Relaxed structures: BeSe

Hydrostatic pressure was applied to BeSe. The atoms and the lattice relaxed at each pressure.

BeSe (P63/mmc), unstable to distortion according to a learned potential, relaxed in HSE06 (our DFT code):
{"group": "P6_3/mmc", "cell": {"a": 3.495, "c": 5.519}, "sites": [["Be", "2a", 0, 0, 0], ["Se", "2c", "1/3", "2/3", 0.25]]}

BeSe (P63/mmc), unstable to distortion according to a learned potential, relaxed in LDA (VASP):
{"group": "P6_3/mmc", "cell": {"a": 3.462, "c": 5.469}, "sites": [["Be", "2a", 0, 0, 0], ["Se", "2c", "1/3", "2/3", 0.25]]}

BeSe (P63/mmc), unstable to distortion according to a learned potential, relaxed in HISS (our DFT code):
{"group": "P6_3/mmc", "cell": {"a": 3.493, "c": 5.515}, "sites": [["Be", "2a", 0, 0, 0], ["Se", "2c", "1/3", "2/3", 0.25]]}

BeSe (P63/mmc), at 2 GPa, relaxed in HSE06 (our DFT code):
{"group": "P6_3/mmc", "cell": {"a": 3.472, "c": 5.483}, "sites": [["Be", "2a", 0, 0, 0], ["Se", "2c", "1/3", "2/3", 0.25]]}

BeSe (P63/mmc), at 2 GPa, relaxed in PBEsol (GPAW):
{"group": "P6_3/mmc", "cell": {"a": 3.465, "c": 5.472}, "sites": [["Be", "2a", 0, 0, 0], ["Se", "2c", "1/3", "2/3", 0.25]]}

BeSe (P63/mmc), at 2 GPa, relaxed in r2SCAN (our DFT code):
{"group": "P6_3/mmc", "cell": {"a": 3.49, "c": 5.511}, "sites": [["Be", "2a", 0, 0, 0], ["Se", "2c", "1/3", "2/3", 0.25]]}

BeSe (P63/mmc), at 2 GPa, relaxed in LDA (VASP):
{"group": "P6_3/mmc", "cell": {"a": 3.439, "c": 5.434}, "sites": [["Be", "2a", 0, 0, 0], ["Se", "2c", "1/3", "2/3", 0.25]]}

BeSe (P63/mmc), at 2 GPa, relaxed in HISS (our DFT code):
{"group": "P6_3/mmc", "cell": {"a": 3.47, "c": 5.479}, "sites": [["Be", "2a", 0, 0, 0], ["Se", "2c", "1/3", "2/3", 0.25]]}

BeSe (P63/mmc), at 4 GPa, relaxed in HSE06 (our DFT code):
{"group": "P6_3/mmc", "cell": {"a": 3.45, "c": 5.449}, "sites": [["Be", "2a", 0, 0, 0], ["Se", "2c", "1/3", "2/3", 0.25]]}

BeSe (P63/mmc), at 4 GPa, relaxed in PBEsol (GPAW):
{"group": "P6_3/mmc", "cell": {"a": 3.443, "c": 5.439}, "sites": [["Be", "2a", 0, 0, 0], ["Se", "2c", "1/3", "2/3", 0.25]]}

BeSe (P63/mmc), at 4 GPa, relaxed in r2SCAN (our DFT code):
{"group": "P6_3/mmc", "cell": {"a": 3.468, "c": 5.476}, "sites": [["Be", "2a", 0, 0, 0], ["Se", "2c", "1/3", "2/3", 0.25]]}

BeSe (P63/mmc), at 4 GPa, relaxed in LDA (VASP):
{"group": "P6_3/mmc", "cell": {"a": 3.419, "c": 5.402}, "sites": [["Be", "2a", 0, 0, 0], ["Se", "2c", "1/3", "2/3", 0.25]]}

BeSe (P63/mmc), at 4 GPa, relaxed in HISS (our DFT code):
{"group": "P6_3/mmc", "cell": {"a": 3.449, "c": 5.446}, "sites": [["Be", "2a", 0, 0, 0], ["Se", "2c", "1/3", "2/3", 0.25]]}

BeSe (P63/mmc), at 6 GPa, relaxed in HSE06 (our DFT code):
{"group": "P6_3/mmc", "cell": {"a": 3.43, "c": 5.418}, "sites": [["Be", "2a", 0, 0, 0], ["Se", "2c", "1/3", "2/3", 0.25]]}

BeSe (P63/mmc), at 6 GPa, relaxed in PBEsol (GPAW):
{"group": "P6_3/mmc", "cell": {"a": 3.423, "c": 5.408}, "sites": [["Be", "2a", 0, 0, 0], ["Se", "2c", "1/3", "2/3", 0.25]]}

BeSe (P63/mmc), at 6 GPa, relaxed in r2SCAN (our DFT code):
{"group": "P6_3/mmc", "cell": {"a": 3.447, "c": 5.444}, "sites": [["Be", "2a", 0, 0, 0], ["Se", "2c", "1/3", "2/3", 0.25]]}

BeSe (P63/mmc), at 6 GPa, relaxed in LDA (VASP):
{"group": "P6_3/mmc", "cell": {"a": 3.399, "c": 5.372}, "sites": [["Be", "2a", 0, 0, 0], ["Se", "2c", "1/3", "2/3", 0.25]]}

BeSe (P63/mmc), at 6 GPa, relaxed in HISS (our DFT code):
{"group": "P6_3/mmc", "cell": {"a": 3.43, "c": 5.415}, "sites": [["Be", "2a", 0, 0, 0], ["Se", "2c", "1/3", "2/3", 0.25]]}

BeSe (P63/mmc), at 8 GPa, relaxed in HSE06 (our DFT code):
{"group": "P6_3/mmc", "cell": {"a": 3.412, "c": 5.389}, "sites": [["Be", "2a", 0, 0, 0], ["Se", "2c", "1/3", "2/3", 0.25]]}

BeSe (P63/mmc), at 8 GPa, relaxed in PBEsol (GPAW):
{"group": "P6_3/mmc", "cell": {"a": 3.404, "c": 5.38}, "sites": [["Be", "2a", 0, 0, 0], ["Se", "2c", "1/3", "2/3", 0.25]]}

BeSe (P63/mmc), at 8 GPa, relaxed in r2SCAN (our DFT code):
{"group": "P6_3/mmc", "cell": {"a": 3.428, "c": 5.414}, "sites": [["Be", "2a", 0, 0, 0], ["Se", "2c", "1/3", "2/3", 0.25]]}

BeSe (P63/mmc), at 8 GPa, relaxed in LDA (VASP):
{"group": "P6_3/mmc", "cell": {"a": 3.381, "c": 5.344}, "sites": [["Be", "2a", 0, 0, 0], ["Se", "2c", "1/3", "2/3", 0.25]]}

BeSe (P63/mmc), at 8 GPa, relaxed in HISS (our DFT code):
{"group": "P6_3/mmc", "cell": {"a": 3.412, "c": 5.386}, "sites": [["Be", "2a", 0, 0, 0], ["Se", "2c", "1/3", "2/3", 0.25]]}
